Relaxed structures: Ba4SeS2Te

In Ba4SeS2Te, every Ba atom was replaced by Ca, Sr or Pb. Each began in the structure of Ba4SeS2Te, and the atoms and the lattice relaxed within its symmetry.

Ba4SeS2Te (Pmmm), relaxed in BEEF-vdW (VASP):
{"group": "Pmmm", "cell": {"a": 4.728, "b": 6.721, "c": 9.483}, "sites": [["Ba", "1a", 0, 0, 0], ["Ba", "1c", 0, 0, 0.5], ["Ba", "2t", 0.5, 0.5, 0.2624], ["S", "2s", 0.5, 0, 0.2542], ["Se", "1g", 0, 0.5, 0.5], ["Te", "1e", 0, 0.5, 0]]}

Ba4SeS2Te (Pmmm), relaxed in optB88-vdW (CP2K):
{"group": "Pmmm", "cell": {"a": 4.713, "b": 6.69, "c": 9.443}, "sites": [["Ba", "1a", 0, 0, 0], ["Ba", "1c", 0, 0, 0.5], ["Ba", "2t", 0.5, 0.5, 0.2616], ["S", "2s", 0.5, 0, 0.253], ["Se", "1g", 0, 0.5, 0.5], ["Te", "1e", 0, 0.5, 0]]}

Ca4SeS2Te (Pmmm), relaxed in PBEsol (our DFT code):
{"group": "Pmmm", "cell": {"a": 4.145, "b": 5.892, "c": 8.316}, "sites": [["Ca", "1a", 0, 0, 0], ["Ca", "1c", 0, 0, 0.5], ["Ca", "2t", 0.5, 0.5, 0.2641], ["S", "2s", 0.5, 0, 0.2544], ["Se", "1g", 0, 0.5, 0.5], ["Te", "1e", 0, 0.5, 0]]}

Ca4SeS2Te (Pmmm), relaxed in r2SCAN (our DFT code):
{"group": "Pmmm", "cell": {"a": 4.195, "b": 5.961, "c": 8.415}, "sites": [["Ca", "1a", 0, 0, 0], ["Ca", "1c", 0, 0, 0.5], ["Ca", "2t", 0.5, 0.5, 0.2642], ["S", "2s", 0.5, 0, 0.2548], ["Se", "1g", 0, 0.5, 0.5], ["Te", "1e", 0, 0.5, 0]]}

Ca4SeS2Te (Pmmm), relaxed in BEEF-vdW (VASP):
{"group": "Pmmm", "cell": {"a": 4.238, "b": 6.026, "c": 8.504}, "sites": [["Ca", "1a", 0, 0, 0], ["Ca", "1c", 0, 0, 0.5], ["Ca", "2t", 0.5, 0.5, 0.2643], ["S", "2s", 0.5, 0, 0.255], ["Se", "1g", 0, 0.5, 0.5], ["Te", "1e", 0, 0.5, 0]]}

Sr4SeS2Te (Pmmm), relaxed in PBEsol (our DFT code):
{"group": "Pmmm", "cell": {"a": 4.376, "b": 6.22, "c": 8.78}, "sites": [["S", "2s", 0.5, 0, 0.254], ["Se", "1g", 0, 0.5, 0.5], ["Sr", "1a", 0, 0, 0], ["Sr", "1c", 0, 0, 0.5], ["Sr", "2t", 0.5, 0.5, 0.263], ["Te", "1e", 0, 0.5, 0]]}

Sr4SeS2Te (Pmmm), relaxed in r2SCAN (our DFT code):
{"group": "Pmmm", "cell": {"a": 4.434, "b": 6.3, "c": 8.894}, "sites": [["S", "2s", 0.5, 0, 0.2544], ["Se", "1g", 0, 0.5, 0.5], ["Sr", "1a", 0, 0, 0], ["Sr", "1c", 0, 0, 0.5], ["Sr", "2t", 0.5, 0.5, 0.2631], ["Te", "1e", 0, 0.5, 0]]}

Sr4SeS2Te (Pmmm), relaxed in BEEF-vdW (VASP):
{"group": "Pmmm", "cell": {"a": 4.476, "b": 6.362, "c": 8.979}, "sites": [["S", "2s", 0.5, 0, 0.2545], ["Se", "1g", 0, 0.5, 0.5], ["Sr", "1a", 0, 0, 0], ["Sr", "1c", 0, 0, 0.5], ["Sr", "2t", 0.5, 0.5, 0.263], ["Te", "1e", 0, 0.5, 0]]}

Pb4SeS2Te (Pmmm), unstable to distortion according to a learned potential, relaxed in HSE06 (our DFT code):
{"group": "Pmmm", "cell": {"a": 4.356, "b": 6.205, "c": 8.718}, "sites": [["Pb", "1a", 0, 0, 0], ["Pb", "1c", 0, 0, 0.5], ["Pb", "2t", 0.5, 0.5, 0.2621], ["S", "2s", 0.5, 0, 0.2522], ["Se", "1g", 0, 0.5, 0.5], ["Te", "1e", 0, 0.5, 0]]}

Pb4SeS2Te (Pmmm), unstable to distortion according to a learned potential, relaxed in BEEF-vdW (VASP):
{"group": "Pmmm", "cell": {"a": 4.426, "b": 6.304, "c": 8.858}, "sites": [["Pb", "1a", 0, 0, 0], ["Pb", "1c", 0, 0, 0.5], ["Pb", "2t", 0.5, 0.5, 0.2621], ["S", "2s", 0.5, 0, 0.2524], ["Se", "1g", 0, 0.5, 0.5], ["Te", "1e", 0, 0.5, 0]]}

Pb4SeS2Te (Pmmm), unstable to distortion according to a learned potential, relaxed in optB88-vdW (CP2K):
{"group": "Pmmm", "cell": {"a": 4.436, "b": 6.318, "c": 8.876}, "sites": [["Pb", "1a", 0, 0, 0], ["Pb", "1c", 0, 0, 0.5], ["Pb", "2t", 0.5, 0.5, 0.2621], ["S", "2s", 0.5, 0, 0.2519], ["Se", "1g", 0, 0.5, 0.5], ["Te", "1e", 0, 0.5, 0]]}

Sr4SeS2Te (Pmmm), held on the lattice of Ba4SeS2Te, relaxed in HSE06 (our DFT code):
{"group": "Pmmm", "cell": {"a": 4.685, "b": 6.661, "c": 9.397}, "sites": [["S", "2s", 0.5, 0, 0.2567], ["Se", "1g", 0, 0.5, 0.5], ["Sr", "1a", 0, 0, 0], ["Sr", "1c", 0, 0, 0.5], ["Sr", "2t", 0.5, 0.5, 0.2638], ["Te", "1e", 0, 0.5, 0]]}

Sr4SeS2Te (Pmmm), held on the lattice of Ba4SeS2Te, relaxed in PBEsol (our DFT code):
{"group": "Pmmm", "cell": {"a": 4.625, "b": 6.574, "c": 9.275}, "sites": [["S", "2s", 0.5, 0, 0.2563], ["Se", "1g", 0, 0.5, 0.5], ["Sr", "1a", 0, 0, 0], ["Sr", "1c", 0, 0, 0.5], ["Sr", "2t", 0.5, 0.5, 0.2637], ["Te", "1e", 0, 0.5, 0]]}

Sr4SeS2Te (Pmmm), held on the lattice of Ba4SeS2Te, relaxed in r2SCAN (our DFT code):
{"group": "Pmmm", "cell": {"a": 4.697, "b": 6.675, "c": 9.419}, "sites": [["S", "2s", 0.5, 0, 0.2567], ["Se", "1g", 0, 0.5, 0.5], ["Sr", "1a", 0, 0, 0], ["Sr", "1c", 0, 0, 0.5], ["Sr", "2t", 0.5, 0.5, 0.2639], ["Te", "1e", 0, 0.5, 0]]}

Sr4SeS2Te (Pmmm), held on the lattice of Ba4SeS2Te, relaxed in BEEF-vdW (VASP):
{"group": "Pmmm", "cell": {"a": 4.728, "b": 6.721, "c": 9.483}, "sites": [["S", "2s", 0.5, 0, 0.2566], ["Se", "1g", 0, 0.5, 0.5], ["Sr", "1a", 0, 0, 0], ["Sr", "1c", 0, 0, 0.5], ["Sr", "2t", 0.5, 0.5, 0.2637], ["Te", "1e", 0, 0.5, 0]]}
